Relaxed structures: Si2GeO6

In Si2GeO6, every Si atom was replaced by C, Ti or Sn. Each began in the structure of Si2GeO6, and the atoms and the lattice relaxed within its symmetry.

Si2GeO6 (C222), unstable to distortion according to a learned potential, relaxed in r2SCAN (VASP):
{"group": "C222", "cell": {"a": 5.119, "b": 9.025, "c": 5.658}, "sites": [["Ge", "2b", 0, 0.5, 0], ["O", "4h", 0, 0.2178, 0.5], ["O", "8l", 0.2059, 0.3947, 0.1738], ["Si", "4k", 0.25, 0.25, 0.3362]]}

Si2GeO6 (C222), unstable to distortion according to a learned potential, relaxed in WC (SIESTA):
{"group": "C222", "cell": {"a": 5.161, "b": 8.992, "c": 5.681}, "sites": [["Ge", "2b", 0, 0.5, 0], ["O", "4h", 0, 0.2157, 0.5], ["O", "8l", 0.2178, 0.3987, 0.1736], ["Si", "4k", 0.25, 0.25, 0.3353]]}

GeC2O6 (C222), unstable to distortion according to a learned potential, relaxed in r2SCAN (VASP):
{"group": "C222", "cell": {"a": 4.438, "b": 8.258, "c": 5.148}, "sites": [["C", "4k", 0.25, 0.25, 0.3474], ["Ge", "2b", 0, 0.5, 0], ["O", "4h", 0, 0.2058, 0.5], ["O", "8l", 0.2308, 0.3872, 0.1983]]}

GeC2O6 (C222), unstable to distortion according to a learned potential, relaxed in WC (SIESTA):
{"group": "C222", "cell": {"a": 4.506, "b": 8.166, "c": 5.177}, "sites": [["C", "4k", 0.25, 0.25, 0.3475], ["Ge", "2b", 0, 0.5, 0], ["O", "4h", 0, 0.2098, 0.5], ["O", "8l", 0.2473, 0.3915, 0.1981]]}

Ti2GeO6 (C222), relaxed in WC (SIESTA):
{"group": "C222", "cell": {"a": 5.661, "b": 9.703, "c": 6.195}, "sites": [["Ge", "2c", 0, 0.5, 0.5], ["O", "4g", 0, 0.2102, 0], ["O", "8l", 0.1852, 0.3983, 0.6641], ["Ti", "4k", 0.25, 0.25, 0.8296]]}
